Computed properties of VCo4Si5 (P3m1)

VCo4Si5 was built from VPt4Si5 (P3m1; itself made from Pt2Si3 by substitution) by replacing Pt by Co.

Our DFT code relaxed the cell in r2SCAN, with our DFT code's soft PAW datasets, plane waves to 500 eV, Gaussian smearing of 0.1 eV. That geometry also served for the hybrid HSE12s+SOC (our DFT code). A copy was also relaxed with the hybrid HSE06 (our DFT code) and PBEsol (our DFT code).

Computing times, on virtual CPUs of a shared AMD EPYC server
Method | k-points | One run
r2SCAN (our DFT code) | 10×10×3 | 72 s on 1 CPU
r2SCAN (VASP) | 10×10×3 | not given
PBEsol (our DFT code) | 10×10×3 | 34 s on 1 CPU
r2SCAN (our DFT code, second run) | 10×10×3 | 2.4 min on 1 CPU
HSE12s+SOC (our DFT code) | 10×10×3 | 6.3 min on 16 CPUs
HSE06 (our DFT code) | 10×10×3 | 80 s on 6 CPUs
RPA@r2SCAN (VASP) | n/a | not given
One run is the wall time to compute the 10-atom cell from scratch, at fixed geometry with those k-points, plus any analysis of its bands, orbitals and charges, which differs between methods. The RPA's time for a cell covers about twenty starts of its program, on the primitive cell and several k-meshes, which count as one run.

The properties listed below are for a state with no moment on Co. HSE06 tends to make a metal's bands too wide and its moments too large, so a GGA is often nearer to measurement. HSE12s+SOC tends to make a metal's bands too wide and its moments too large, so a GGA is often nearer to measurement. HSE12s is a refit of the screened hybrid HSE06, with more exact exchange of half the range. The density of states is a broadened average over interpolated bands, and can be 20% or more from the value at the Fermi level itself.

The crystal is trigonal (P3m1). Its primitive cell in fractional coordinates:
a, b, c = 3.628, 3.628, 11.133 Å; α, β, γ = 90°, 90°, 120°
Si 0.6667 0.3333 0.0581
Si 0.6667 0.3333 0.4359
Si 0.3333 0.6667 0.9346
Si 0 0 0.2512
Si 0 0 0.7443
V 0.3333 0.6667 0.5778
Co 0.3333 0.6667 0.3574
Co 0.6667 0.3333 0.853
Co 0.6667 0.3333 0.6442
Co 0.3333 0.6667 0.1435

At 0 K, the machine-learned potential MACE-MPA-0 finds no imaginary vibration in a supercell of 40 atoms. The RPA's numerical error is about 5 meV per atom in a crystal with a clear gap and 15 in one without, or at times three times that, so it doesn't resolve smaller differences. Its formation energies count from magnetic elements whose own energies can be 0.1 to 0.2 eV per atom off. In RPA@r2SCAN (VASP), at the r2SCAN geometry, this crystal's formation energy from the elements is −0.185 eV/atom.

Formation energy (eV/atom): r2SCAN gives −0.268, HSE06 gives −0.146, PBEsol gives −0.436
Volume per atom (Å³): r2SCAN gives 12.69, HSE06 gives 12.53, PBEsol gives 12.59
Density of states at E_F (states/eV per atom): r2SCAN gives 0.50, HSE06 gives 0.30, PBEsol gives 0.56, HSE12s+SOC gives 0.34

It has no band gap in r2SCAN. It has none in HSE12s+SOC or HSE06 either.